Sc3Ni2Si3 (Cmcm)

The starting structure is Materials Project mp-11338.

Method
VASP relaxed the atoms and the lattice in PBE, with PBE PAW potentials (Si, Sc_sv, Ni_pv), a 520 eV cutoff, Gaussian smearing of 0.1 eV and 7×7×2 k-points along the computed cell's own vectors. The spins are collinear and spin–orbit coupling is left out, so no moment has an orbital part. An atom's moment is the part within a sphere round it, so the atoms' moments needn't add up to the cell's.

Computing times, on virtual CPUs of a shared Intel Xeon server
Method | k-points | Work | Runs | Total CPU time
PBE (VASP) | 7×7×2 | 1 cell of 16 atoms, relaxed | 4 | 2.5 h
A total includes any relaxation, mostly from another method's geometry, and further runs for band edges, spin states, other properties or references, whose cells and meshes can differ.

The PBE formation energy is against the pure elements, each relaxed by the same method, and has no fitted corrections. In a test on known compounds, such values lay typically 0.05 eV per atom from measured enthalpies, and over 0.18 in one case of ten. It doesn't show whether the crystal is stable against other compounds.

Results
Net spin moment of the 16-atom cell: PBE gives 0.00 μB
Formation energy: PBE gives −0.878 eV/atom
Volume: PBE gives 15.77 Å³ per atom

In PBE the state given has no atom with a moment of 0.1 μB or more, and no gap or one of under 0.1 eV. Its spins started with sizes of 1.5 μB on Ni. The crystal was first relaxed from a start with parallel spins, and two other patterns of signs were then tried at that geometry. Both ended with much the same moments as the first. An order that wasn't tried may lie lower. The relaxation kept the symmetry of the atoms and their starting spins. Any distortions of under 0.02 Å were then averaged out.

Structure
The crystal is orthorhombic (Cmcm). Its 16-atom cell in fractional coordinates:
a, b, c = 5.24, 5.24, 13.093 Å; α, β, γ = 90°, 90°, 135.43°
Si 0.6592 0.3408 0.75
Si 0.3408 0.6592 0.25
Si 0.6164 0.3836 0.039
Si 0.3836 0.6164 0.961
Si 0.3836 0.6164 0.539
Si 0.6164 0.3836 0.461
Sc 0.9178 0.0822 0.3883
Sc 0.0822 0.9178 0.6117
Sc 0.0822 0.9178 0.8883
Sc 0.6389 0.3611 0.25
Sc 0.9178 0.0822 0.1117
Sc 0.3611 0.6389 0.75
Ni 0.791 0.209 0.904
Ni 0.209 0.791 0.096
Ni 0.791 0.209 0.596
Ni 0.209 0.791 0.404

Spin moments in μB, in the same order of atoms:
PBE: 0.00 0.00 0.00 0.00 0.00 0.00 0.00 0.00 0.00 0.00 0.00 0.00 0.00 0.00 0.00 0.00

Experiment
The measured lattice constant a is 3.9812 Å (Crystallography Open Database entry 2020341, 1989), while PBE gives 3.974 Å. The measured lattice constant b is 9.688 Å (Crystallography Open Database entry 2020341, 1989), while PBE gives 9.697 Å. The measured lattice constant c is 13.111 Å (Crystallography Open Database entry 2020341, 1989), while PBE gives 13.093 Å.